Relaxed structures: GeSb2Se4

In GeSb2Se4, every Se atom was replaced by S or Te. Each began in the structure of GeSb2Se4, and the atoms and the lattice relaxed within its symmetry.

GeSb2S4 (R3m), held on the lattice of GeSb2Se4, relaxed in rVV10:
{"group": "R3m", "cell": {"a": 4.088, "c": 39.485}, "sites": [["Ge", "3a", 0, 0, 0.5671], ["S", "3a", 0, 0, 0.1275], ["S", "3a", 0, 0, 0.2965], ["S", "3a", 0, 0, 0.7112], ["S", "3a", 0, 0, 0.8723], ["Sb", "3a", 0, 0, 0.4259], ["Sb", "3a", 0, 0, 0.9995]]}
